Orthorhombic AuCuAgSn from first principles

AuCuAgSn was modelled from AuCuNiSn (Ama2; itself made from Ni3Sn by substitution) by replacing Ni by Ag.

r2SCAN: meta-GGA DFT (VASP), gave the structure
PBEsol: plane-wave DFT (VASP), relaxed for itself
PET-OMat-S: machine-learned potential, relaxed for itself

Computing times, on virtual CPUs of a shared AMD EPYC server
Method | k-points | One run
r2SCAN (VASP) | 9×8×8 | 3.2 min on 16 CPUs
PBEsol (VASP) | 9×8×8 | 1.8 min on 12 CPUs
v2-sregTM (VASP) | 9×8×8 | 3.3 min on 16 CPUs
PET-OMat-S | n/a | under 1 s on 1 CPU
One run is the wall time to compute the 8-atom cell from scratch, at fixed geometry with those k-points, plus any analysis of its bands, orbitals and charges, which differs between methods.

The density of states is a broadened average over interpolated bands, and can be 20% or more from the value at the Fermi level itself.

The crystal is orthorhombic (Ama2). Its primitive cell in fractional coordinates:
a, b, c = 4.427, 5.993, 5.993 Å; α, β, γ = 116.91°, 90°, 90°
Ag 0.25 0.1447 0.3098
Ag 0.75 0.3098 0.1447
Cu 0.25 0.7135 0.8482
Cu 0.75 0.8482 0.7135
Sn 0.25 0.6709 0.3621
Sn 0.75 0.3621 0.6709
Au 0.75 0.8034 0.1473
Au 0.25 0.1473 0.8034

At 0 K, PET-OMat-S finds no imaginary vibration in a supercell of 64 atoms.

Method | Formation energy (eV/atom) | Volume per atom (Å³) | Bulk modulus (GPa) | Density of states at E_F (states/eV per atom)
r2SCAN | 0.019 | 17.72 | n/a | 0.28
PBEsol | −0.039 | 17.02 | n/a | 0.27
PET-OMat-S | −0.024 | 18.14 | 77 | n/a

It has no band gap in r2SCAN.